Relaxed structures: ZnTiO3

Biaxial strain was applied to ZnTiO3 in the (001) plane. Positive strain is tensile. Indices refer to the conventional cell of the ordered crystal (P-1). The atoms and the rest of the lattice relaxed, so that the only stress is the imposed one.

ZnTiO3 (P-1), relaxed in r2SCAN:
{"group": "P-1", "cell": {"a": 5.459, "b": 5.493, "c": 5.725, "alpha": 65.25, "beta": 68.0, "gamma": 70.16}, "sites": [["O", "2i", 0.1536, 0.3953, 0.1514], ["O", "2i", 0.2291, 0.9546, 0.0417], ["O", "2i", 0.345, 0.8024, 0.6119], ["Ti", "2i", 0.0919, 0.7484, 0.9186], ["Zn", "2i", 0.4193, 0.0535, 0.2555]]}

ZnTiO3 (P-1), -1% biaxial strain in the (001) plane, relaxed in r2SCAN:
{"group": "P-1", "cell": {"a": 5.405, "b": 5.438, "c": 5.744, "alpha": 65.94, "beta": 68.57, "gamma": 70.16}, "sites": [["O", "2i", 0.1551, 0.3973, 0.1514], ["O", "2i", 0.2311, 0.9541, 0.0417], ["O", "2i", 0.3452, 0.8015, 0.6114], ["Ti", "2i", 0.0936, 0.748, 0.9163], ["Zn", "2i", 0.4192, 0.0486, 0.2585]]}

ZnTiO3 (P-1), -1% biaxial strain in the (001) plane, relaxed in PBEsol:
{"group": "P-1", "cell": {"a": 5.387, "b": 5.424, "c": 5.748, "alpha": 66.05, "beta": 68.59, "gamma": 70.51}, "sites": [["O", "2i", 0.1582, 0.398, 0.1474], ["O", "2i", 0.2308, 0.954, 0.0413], ["O", "2i", 0.3429, 0.8032, 0.6089], ["Ti", "2i", 0.0932, 0.7489, 0.9153], ["Zn", "2i", 0.4196, 0.0505, 0.2576]]}

ZnTiO3 (P-1), +1% biaxial strain in the (001) plane, relaxed in r2SCAN:
{"group": "P-1", "cell": {"a": 5.514, "b": 5.548, "c": 5.706, "alpha": 64.6, "beta": 67.4, "gamma": 70.16}, "sites": [["O", "2i", 0.1525, 0.3935, 0.1511], ["O", "2i", 0.2269, 0.9549, 0.0418], ["O", "2i", 0.3446, 0.8037, 0.6119], ["Ti", "2i", 0.09, 0.7488, 0.9207], ["Zn", "2i", 0.4195, 0.0588, 0.2524]]}

ZnTiO3 (P-1), +1% biaxial strain in the (001) plane, relaxed in PBEsol:
{"group": "P-1", "cell": {"a": 5.496, "b": 5.533, "c": 5.714, "alpha": 64.69, "beta": 67.49, "gamma": 70.51}, "sites": [["O", "2i", 0.1562, 0.3941, 0.1464], ["O", "2i", 0.2267, 0.9548, 0.0412], ["O", "2i", 0.3415, 0.8064, 0.6092], ["Ti", "2i", 0.0895, 0.7498, 0.9196], ["Zn", "2i", 0.4205, 0.0604, 0.2512]]}

ZnTiO3 (P-1), +2% biaxial strain in the (001) plane, relaxed in r2SCAN:
{"group": "P-1", "cell": {"a": 5.568, "b": 5.603, "c": 5.689, "alpha": 63.98, "beta": 66.8, "gamma": 70.16}, "sites": [["O", "2i", 0.1517, 0.392, 0.1504], ["O", "2i", 0.2248, 0.9553, 0.0417], ["O", "2i", 0.3438, 0.8055, 0.6114], ["Ti", "2i", 0.0879, 0.7493, 0.9226], ["Zn", "2i", 0.4201, 0.0647, 0.249]]}

ZnTiO3 (P-1), +2% biaxial strain in the (001) plane, relaxed in PBEsol:
{"group": "P-1", "cell": {"a": 5.551, "b": 5.588, "c": 5.698, "alpha": 64.06, "beta": 66.92, "gamma": 70.5}, "sites": [["O", "2i", 0.1555, 0.3925, 0.1453], ["O", "2i", 0.2246, 0.9549, 0.041], ["O", "2i", 0.3403, 0.8086, 0.6087], ["Ti", "2i", 0.0875, 0.7504, 0.9215], ["Zn", "2i", 0.4213, 0.0661, 0.2476]]}

ZnTiO3 (P-1), +2% biaxial strain in the (001) plane, other dimensions held, relaxed in r2SCAN:
{"group": "P-1", "cell": {"a": 5.568, "b": 5.603, "c": 5.753, "alpha": 64.85, "beta": 67.64, "gamma": 70.16}, "sites": [["O", "2i", 0.1593, 0.3954, 0.1405], ["O", "2i", 0.227, 0.9566, 0.0372], ["O", "2i", 0.3315, 0.8172, 0.6087], ["Ti", "2i", 0.0864, 0.7513, 0.9188], ["Zn", "2i", 0.4222, 0.0637, 0.25]]}

ZnTiO3 (P-1), +2% biaxial strain in the (001) plane, other dimensions held, relaxed in PBEsol:
{"group": "P-1", "cell": {"a": 5.55, "b": 5.588, "c": 5.758, "alpha": 64.96, "beta": 67.69, "gamma": 70.51}, "sites": [["O", "2i", 0.1625, 0.3959, 0.136], ["O", "2i", 0.2267, 0.9564, 0.0366], ["O", "2i", 0.3288, 0.8196, 0.6062], ["Ti", "2i", 0.0862, 0.7521, 0.9179], ["Zn", "2i", 0.4227, 0.0652, 0.249]]}
